Relaxed structures: PtPd2NiSi4

Biaxial strain was applied to PtPd2NiSi4 in the (010) plane. Positive strain is tensile. Indices refer to the conventional cell of the ordered crystal (Pm). The atoms and the rest of the lattice relaxed, so that the only stress is the imposed one.

PtPd2NiSi4 (Pm), -2% biaxial strain in the (010) plane, relaxed in PBEsol (VASP):
{"group": "Pm", "cell": {"a": 5.331, "b": 3.559, "c": 5.817, "beta": 90.16}, "sites": [["Ni", "1a", 0.0067, 0, 0.8085], ["Pd", "1b", 0.4962, 0.5, 0.3093], ["Pd", "1b", 0.9932, 0.5, 0.1818], ["Pt", "1a", 0.5079, 0, 0.6921], ["Si", "1a", 0.1649, 0, 0.4268], ["Si", "1a", 0.6833, 0, 0.0787], ["Si", "1b", 0.3114, 0.5, 0.9055], ["Si", "1b", 0.8364, 0.5, 0.5972]]}

PtPd2NiSi4 (Pm), -1% biaxial strain in the (010) plane, relaxed in PBEsol (VASP):
{"group": "Pm", "cell": {"a": 5.386, "b": 3.512, "c": 5.876, "beta": 90.16}, "sites": [["Ni", "1a", 0.0061, 0, 0.8084], ["Pd", "1b", 0.4971, 0.5, 0.308], ["Pd", "1b", 0.994, 0.5, 0.1827], ["Pt", "1a", 0.5071, 0, 0.6923], ["Si", "1a", 0.1659, 0, 0.4305], ["Si", "1a", 0.6842, 0, 0.0752], ["Si", "1b", 0.3105, 0.5, 0.9088], ["Si", "1b", 0.8351, 0.5, 0.594]]}

PtPd2NiSi4 (Pm), +1% biaxial strain in the (010) plane, relaxed in PBEsol (VASP):
{"group": "Pm", "cell": {"a": 5.494, "b": 3.42, "c": 5.995, "beta": 90.16}, "sites": [["Ni", "1a", 0.005, 0, 0.808], ["Pd", "1b", 0.4986, 0.5, 0.3056], ["Pd", "1b", 0.9955, 0.5, 0.1844], ["Pt", "1a", 0.5056, 0, 0.6932], ["Si", "1a", 0.1679, 0, 0.4367], ["Si", "1a", 0.6859, 0, 0.0688], ["Si", "1b", 0.3086, 0.5, 0.9146], ["Si", "1b", 0.8329, 0.5, 0.5886]]}

PtPd2NiSi4 (Pm), +2% biaxial strain in the (010) plane, relaxed in PBEsol (VASP):
{"group": "Pm", "cell": {"a": 5.549, "b": 3.367, "c": 6.055, "beta": 90.16}, "sites": [["Ni", "1a", 0.0047, 0, 0.8081], ["Pd", "1b", 0.4992, 0.5, 0.3041], ["Pd", "1b", 0.9959, 0.5, 0.1853], ["Pt", "1a", 0.5052, 0, 0.6934], ["Si", "1a", 0.1689, 0, 0.4399], ["Si", "1a", 0.6866, 0, 0.0655], ["Si", "1b", 0.3077, 0.5, 0.9176], ["Si", "1b", 0.8319, 0.5, 0.5861]]}

PtPd2NiSi4 (Pm), +2% biaxial strain in the (010) plane, other dimensions held, relaxed in PBEsol (VASP):
{"group": "Pm", "cell": {"a": 5.549, "b": 3.465, "c": 6.055, "beta": 90.16}, "sites": [["Ni", "1a", 0.0028, 0, 0.8058], ["Pd", "1b", 0.5008, 0.5, 0.3049], ["Pd", "1b", 0.9975, 0.5, 0.1856], ["Pt", "1a", 0.5034, 0, 0.6951], ["Si", "1a", 0.1696, 0, 0.4364], ["Si", "1a", 0.6879, 0, 0.0693], ["Si", "1b", 0.3079, 0.5, 0.9141], ["Si", "1b", 0.8302, 0.5, 0.5888]]}
